Relaxed structures: Fe4Co4N

Shear strain was applied to Fe4Co4N between [110] and [001]. The strain is the decrease of the right angle between them, in hundredths of a radian. Indices refer to the conventional cell of the ordered crystal (I4/mmm). Only the atoms relaxed in the strained cells.

Fe4Co4N (I4/mmm), spin-polarized, relaxed in PBEsol (VASP):
{"group": "I4/mmm", "cell": {"a": 5.486, "c": 6.208}, "sites": [["Co", "4d", 0, 0.5, 0.25], ["Co", "4e", 0, 0, 0.2958], ["Fe", "8h", 0.2427, 0.2427, 0], ["N", "2a", 0, 0, 0]]}

Fe4Co4N (I4/mmm), +1.2% shear strain between [110] and [001], spin-polarized, relaxed in PBEsol (VASP):
{"group": "C2/m", "cell": {"a": 6.208, "b": 7.759, "c": 4.939, "beta": 128.24}, "sites": [["Co", "4h", 0, 0.2509, 0.5], ["Co", "4i", 0.2028, 0.5, 0.9973], ["Fe", "4g", 0, 0.2427, 0], ["Fe", "4i", 0.2416, 0, 0.4854], ["N", "2a", 0, 0, 0]]}

Fe4Co4N (I4/mmm), +2.4% shear strain between [110] and [001], spin-polarized, relaxed in PBEsol (VASP):
{"group": "C2/m", "cell": {"a": 6.208, "b": 7.759, "c": 4.91, "beta": 127.82}, "sites": [["Co", "4h", 0, 0.2518, 0.5], ["Co", "4i", 0.2014, 0.5, 0.9945], ["Fe", "4g", 0, 0.2427, 0], ["Fe", "4i", 0.2404, 0, 0.4855], ["N", "2a", 0, 0, 0]]}

Fe4Co4N (I4/mmm), +3.6% shear strain between [110] and [001], spin-polarized, relaxed in PBEsol (VASP):
{"group": "C2/m", "cell": {"a": 6.209, "b": 7.759, "c": 4.881, "beta": 127.4}, "sites": [["Co", "4h", 0, 0.2528, 0.5], ["Co", "4i", 0.2001, 0.5, 0.9917], ["Fe", "4g", 0, 0.2426, 0], ["Fe", "4i", 0.2393, 0, 0.4856], ["N", "2a", 0, 0, 0]]}
